Relaxed structures: Sn4S5Te3

One point defect at a time was put into Sn4S5Te3: Sn vacancy (site 2 of 4); S-on-Te antisite (site 2 of 3). The perfect cell has 24 atoms. Its lattice was held, and the atoms relaxed.

Sn4S5Te3 (Pm), relaxed in r2SCAN+D3(BJ):
{"group": "Pm", "cell": {"a": 6.593, "b": 3.828, "c": 12.8, "beta": 92.42}, "sites": [["S", "1a", 0.0082, 0, 0.0064], ["S", "1a", 0.3629, 0, 0.2262], ["S", "1a", 0.6523, 0, 0.7374], ["S", "1a", 0.9734, 0, 0.5183], ["S", "1b", 0.5122, 0.5, 0.0055], ["Sn", "1a", 0.3135, 0, 0.6277], ["Sn", "1a", 0.6828, 0, 0.1181], ["Sn", "1b", 0.1906, 0.5, 0.1169], ["Sn", "1b", 0.8123, 0.5, 0.6281], ["Te", "1b", 0.1589, 0.5, 0.7724], ["Te", "1b", 0.4666, 0.5, 0.4814], ["Te", "1b", 0.8663, 0.5, 0.2615]]}

Sn4S5Te3 (Pm), relaxed in rVV10:
{"group": "Pm", "cell": {"a": 6.77, "b": 3.886, "c": 12.56, "beta": 91.83}, "sites": [["S", "1a", 0.0029, 0, 0.0004], ["S", "1a", 0.3537, 0, 0.2312], ["S", "1a", 0.6576, 0, 0.7423], ["S", "1a", 0.983, 0, 0.5126], ["S", "1b", 0.5067, 0.5, 0.9997], ["Sn", "1a", 0.3207, 0, 0.6285], ["Sn", "1a", 0.6738, 0, 0.1171], ["Sn", "1b", 0.1835, 0.5, 0.117], ["Sn", "1b", 0.8186, 0.5, 0.6279], ["Te", "1b", 0.1612, 0.5, 0.7795], ["Te", "1b", 0.4771, 0.5, 0.4734], ["Te", "1b", 0.861, 0.5, 0.2705]]}

A neutral Sn vacancy (site 2 of 4) in Sn4S5Te3 (Pm), 24-atom cell, relaxed in r2SCAN+D3(BJ):
23
Lattice="0 -7.6558 0 6.5914 -3.8279 0.1435 0.2629 3.8279 12.7968" pbc="T T T"
S 3.134 -1.914 0.186
S 6.453 -7.541 0.495
S 6.453 -3.942 0.495
Sn 2.153 -7.452 1.328
Sn 2.153 -4.032 1.328
Sn 5.186 -9.57 1.85
Te 5.428 -5.742 2.032
S 3.883 -7.795 3.123
S 3.883 -3.688 3.123
Te 0.888 -5.742 3.402
Te 3.953 -5.742 6.341
Te 3.961 -1.914 6.358
S 0.62 -3.798 6.733
S 0.62 -0.03 6.733
Sn 1.696 -5.742 8.136
Sn 5 -7.654 8.235
Sn 5 -3.83 8.235
Sn 1.709 -1.914 8.185
S 2.783 -3.847 9.58
S 2.783 0.019 9.58
Te 6.049 -5.742 10.129
Te 6.055 -1.914 10.1
S 3.059 -1.914 12.515

A neutral Sn vacancy (site 2 of 4) in Sn4S5Te3 (Pm), 24-atom cell, relaxed in rVV10:
23
Lattice="0 -7.7717 0 6.7697 -3.8859 0.1064 0.2031 3.8859 12.5579" pbc="T T T"
S 3.408 -1.943 0.129
S 0.095 -3.783 0.25
S 0.095 -0.103 0.25
Sn 2.421 -7.577 1.317
Sn 2.421 -4.08 1.317
Sn 5.578 -9.715 1.783
Te 5.813 -5.829 1.938
S 4.303 -7.867 3.104
S 4.303 -3.79 3.104
Te 1.145 -5.829 3.453
Te 3.79 -5.829 6.113
Te 3.741 -1.943 6.123
S 0.345 -3.861 6.53
S 0.345 -0.025 6.53
Sn 1.475 -5.829 7.957
Sn 1.482 -1.943 8.02
Sn 4.856 -7.781 8.074
Sn 4.856 -3.877 8.074
S 2.585 -3.915 9.45
S 2.585 0.029 9.45
Te 5.987 -5.829 10.008
Te 6.005 -1.943 9.978
S 3.307 -1.943 12.244

A neutral S-on-Te antisite (site 2 of 3) in Sn4S5Te3 (Pm), 24-atom cell, relaxed in r2SCAN+D3(BJ):
24
Lattice="0 -7.6558 0 6.5914 -3.8279 0.1435 0.2629 3.8279 12.7968" pbc="T T T"
S 0.011 -3.83 0.124
S 0.011 0.002 0.124
S 3.27 -5.742 0.205
S 3.266 -1.914 0.212
Sn 5.46 -9.57 1.647
Sn 2.168 -7.635 1.621
Sn 2.168 -3.849 1.621
Sn 5.43 -5.742 1.652
S 4.345 -7.661 3.039
S 1.024 -5.742 2.993
S 4.345 -3.823 3.039
Te 0.998 -1.914 3.424
Te 3.562 -5.742 6.221
Te 3.587 -1.914 6.228
S 0.243 -3.832 6.613
S 0.243 0.004 6.613
Sn 1.334 -5.742 8.047
Sn 1.337 -1.914 8.037
Sn 4.626 -7.65 8.115
Sn 4.626 -3.833 8.115
S 2.423 -3.824 9.469
S 2.423 -0.004 9.469
Te 5.692 -5.742 9.988
Te 5.687 -1.914 9.99

A neutral S-on-Te antisite (site 2 of 3) in Sn4S5Te3 (Pm), 24-atom cell, relaxed in rVV10:
24
Lattice="0 -7.7717 0 6.7697 -3.8859 0.1064 0.2031 3.8859 12.5579" pbc="T T T"
S 3.355 -5.829 0.131
S 0.019 -3.894 0.057
S 3.358 -1.943 0.132
S 0.019 0.008 0.057
Sn 5.622 -9.715 1.599
Sn 2.238 -7.753 1.594
Sn 5.582 -5.829 1.592
Sn 2.238 -3.904 1.594
S 4.49 -7.779 3.032
S 1.074 -5.829 3.009
S 4.49 -3.879 3.032
Te 1.023 -1.943 3.453
Te 3.558 -5.829 5.975
Te 3.608 -1.943 5.989
S 0.181 -3.888 6.416
S 0.181 0.002 6.416
Sn 4.691 -7.759 7.931
Sn 1.309 -5.829 7.887
Sn 4.691 -3.898 7.931
Sn 1.32 -1.943 7.88
S 2.439 -3.883 9.335
S 2.439 -0.003 9.335
Te 5.805 -5.829 9.854
Te 5.794 -1.943 9.853
